TiWPtSi3 (Amm2)

TiWPtSi3 was built from TiMoNiSi3 (Amm2; itself made from TiSi2 by substitution) by replacing Ni by Pt, then replacing Mo by W.

Method
Quantum ESPRESSO relaxed the cell in PBEsol, with GBRV 1.5 ultrasoft PBEsol pseudopotentials, cutoffs of 50 Ry for the orbitals and 400 Ry for the density, and Gaussian smearing of 0.1 eV. A copy was also relaxed with the machine-learned potential PET-OMat-S and r2SCAN (VASP).

Computing times, on virtual CPUs of a shared Intel Xeon server
Method | k-points | One run
PBEsol (Quantum ESPRESSO) | 9×10×9 | 1.8 min on 8 CPUs
r2SCAN (VASP) | 9×10×9 | not given
RPA@r2SCAN (VASP) | n/a | not given
PET-OMat-S | n/a | under 1 s on 1 CPU
One run is the wall time to compute the 6-atom cell from scratch, at fixed geometry with those k-points, plus any analysis of its bands, orbitals and charges, which differs between methods. The RPA's time for a cell covers about twenty starts of its program, on the primitive cell and several k-meshes, which count as one run.

A machine-learned potential finds that this structure, once disturbed, distorts and gains at least 15 meV per atom. The density of states is a broadened average over interpolated bands, and can be 20% or more from the value at the Fermi level itself.

Structure
The crystal is orthorhombic (Amm2). Its primitive cell in extended XYZ format, in Å:
6
Lattice="0 -4.0754 0 0 0 3.2624 -6.4341 2.0377 0" pbc="T T T"
Si -0.891 -2.038 0
Si -3.057 -2.038 1.631
Si -3.298 0 0
Ti -5.143 -2.038 0
Pt -5.614 0 1.631
W -1.3 0 1.631

Properties
Formation energy (eV/atom): PBEsol gives −0.393, PET-OMat-S gives −0.327, r2SCAN gives −0.288
Volume per atom (Å³): PBEsol gives 14.26, PET-OMat-S gives 14.67, r2SCAN gives 14.53
Bulk modulus (GPa): PET-OMat-S gives 158
Density of states at E_F (states/eV per atom): PBEsol gives 0.58, r2SCAN gives 0.54

It has no band gap in PBEsol, and the states at the Fermi level are mainly Ti d and W d.

Stability
At 0 K, PET-OMat-S finds it unstable, with imaginary vibration in a supercell of 24 atoms (down to 80i cm⁻¹). The RPA's numerical error is about 5 meV per atom in a crystal with a clear gap and 15 in one without, or at times three times that, so it doesn't resolve smaller differences. In RPA@r2SCAN (VASP), at the PBEsol geometry and so with some strain energy, this crystal's formation energy from the elements is −0.244 eV/atom.